Computed properties of CrRhPd6 (P4/mmm)

CrRhPd6 was derived from CrPtPd6 (P4/mmm) by replacing Pt by Rh.

We optimised the atoms and lattice with plane-wave PBEsol in our DFT code, keeping the symmetry. For comparison we relaxed it with the machine-learned potential PET-OMat-S.

Computing times, on virtual CPUs of a shared Intel Xeon server
Method | k-points | One run
PBEsol (our DFT code) | 6×6×9 | 2.2 min on 1 CPU
r2SCAN (our DFT code) | 6×6×9 | 2.4 min on 1 CPU
MS-B86bl (VASP) | 6×6×9 | not given
PET-OMat-S | n/a | under 1 s on 1 CPU
One run is the wall time to compute the 8-atom cell from scratch, at fixed geometry with those k-points, plus any analysis of its bands, orbitals and charges, which differs between methods.

Bulk CrRhPd6 was computed with parallel spins. At its relaxed geometry under PBEsol, the lower of two antiparallel starts ends about 15 meV per magnetic atom lower, so the moment, gap and stability given are not the ground state's.

data_CrRhPd6
_symmetry_space_group_name_H-M 'P4/mmm'
_symmetry_Int_Tables_number 123
_cell_length_a 5.435
_cell_length_b 5.435
_cell_length_c 3.858
_cell_angle_alpha 90
_cell_angle_beta 90
_cell_angle_gamma 90
loop_
_atom_site_label
_atom_site_fract_x
_atom_site_fract_y
_atom_site_fract_z
Cr1 0 0 0
Pd1 0 0.5 0
Pd2 0.2484 0.2484 0.5
Rh1 0.5 0.5 0

Property | Method and value
Formation energy (eV/atom) | PET-OMat-S gives 0.006
Volume per atom (Å³) | PET-OMat-S gives 14.83
Bulk modulus (GPa) | PET-OMat-S gives 110

The hybrid HSE06 in our DFT code has no result, as its electronic state failed the program's own checks. The hybrid HSE03 in our DFT code has no result, as its electronic state failed the program's own checks.

At 0 K, r2SCAN in our DFT code finds no imaginary vibration at the zone centre. In PBEsol it is unstable against its elements.